CoCuC2 (Amm2)

The starting structure is that of NiB (Cmcm), with Ni replaced by equal parts of Co and Cu and B replaced by C in one ordered arrangement.

Method
The geometry is from PBE (VASP, 520 eV cutoff) under symmetry constraints. Single-point runs followed with r2SCAN (VASP) and LDA (Quantum ESPRESSO).

Computing times, on virtual CPUs of a shared server
Method | k-points | One run
PBE (VASP) | 14×10×10 | not given
LDA (Quantum ESPRESSO) | 14×10×10 | 2.3 min on 4 CPUs
r2SCAN (VASP) | 14×10×10 | not given
One run is the wall time to compute the 4-atom cell from scratch, at fixed geometry with those k-points, plus any analysis of its bands, orbitals and charges, which differs between methods.

A machine-learned potential finds that this structure, once disturbed, distorts and gains at least 181 meV per atom. The density of states is a broadened average over interpolated bands, and can be 20% or more from the value at the Fermi level itself. The formation energy's elemental references include diamond-cubic C. The Fermi velocity is from interpolated bands, which at times puts it 10 to 20% too low. Bulk CoCuC2 was computed with parallel spins. At its relaxed geometry under PBE, the lower of two antiparallel starts ends about 15 meV per magnetic atom higher, and no other order was tried.

Structure
Orthorhombic, Amm2 (No. 38), with a = 2.503 Å, b = 3.902 Å, c = 7.130 Å
C 2b (1/2, 0, 0.552), 2a (0, 0, 0.447)
Co 2b (1/2, 0, 0.829)
Cu 2a (0, 0, 0.171)

Properties
Property | PBE | r2SCAN | LDA
Formation energy (eV/atom) | 0.726 | n/a | n/a
Spin moment per atom (μB) | 0.21 | 0.43 | 0.18
Volume per atom (Å³) | 8.70 | n/a | n/a
Density of states at E_F (states/eV per atom) | 0.63 | 0.47 | 0.75
Mean Fermi velocity (10⁵ m/s) | 2.3 | 2.4 | 2.1

It has no band gap in PBE, and the states at the Fermi level are mainly Co d. In Quantum ESPRESSO, PBE gives a spin moment per atom of 0.26 μB and a density of states at E_F of 0.70 states/eV per atom. The machine-learned potential SevenNet-0 has no result, as it relaxes the crystal to another structure.

Stability
In PBE it is unstable against its elements.